Tetragonal Y6Al3O2 from first principles

Y6Al3O2 was modelled from Y6In3O2 (I4/mmm) by replacing In by Al.

How was it computed?
Structure relaxed by r2SCAN in our DFT code. Also run on that structure: AM05 (VASP). Relaxed separately: PBEsol (our DFT code) and the machine-learned potential SevenNet-l3i5.

Computing times, on virtual CPUs of a shared AMD EPYC server
Method | k-points | One run
r2SCAN (our DFT code) | 7×7×7 | 58 s on 1 CPU
PBEsol (our DFT code) | 7×7×7 | 36 s on 1 CPU
AM05 (VASP) | 7×7×7 | not given
r2SCAN (our DFT code, second run) | 7×7×7 | 46 s on 1 CPU
SevenNet-l3i5 | n/a | under 1 s on 1 CPU
One run is the wall time to compute the 11-atom cell from scratch, at fixed geometry with those k-points, plus any analysis of its bands, orbitals and charges, which differs between methods.

The density of states is a broadened average over interpolated bands, and can be 20% or more from the value at the Fermi level itself.

What does the calculation predict?
Property | r2SCAN | PBEsol | SevenNet-l3i5 | AM05
Formation energy (eV/atom) | −1.356 | −1.246 | −1.239 | n/a
Volume per atom (Å³) | 23.49 | 22.73 | 23.69 | n/a
Bulk modulus (GPa) | 69 | 71 | 74 | n/a
Density of states within 0.4 eV of E_F (states/eV per atom) | 0.48 | 0.57 | n/a | 0.58
Shear modulus (GPa) | 32 | 28 | 20 | n/a
Debye temperature from elasticity (K) | 321 | 302 | 259 | n/a
Highest phonon at Γ (cm⁻¹) | n/a | 344 | 278 | n/a

It has no band gap in r2SCAN.

What is known of its stability?
At 0 K, PBEsol finds no imaginary vibration at the zone centre.

Where are the atoms?
The crystal is tetragonal (I4/mmm). Its primitive cell in POSCAR format:
Y6Al3O2
1.0
0 -4.6481 0
-4.6481 0 0
2.3241 -2.3241 -11.9593
O Y Al
2 6 3
Direct
0.4 0.6 0.2
0.6 0.4 0.8
0.3036 0.6964 0.3929
0.6964 0.3036 0.6071
0.5836 0.9164 0.8328
0.4164 0.0836 0.1672
0.0836 0.4164 0.8328
0.9164 0.5836 0.1672
0 0 0
0.1727 0.8273 0.6546
0.8273 0.1727 0.3454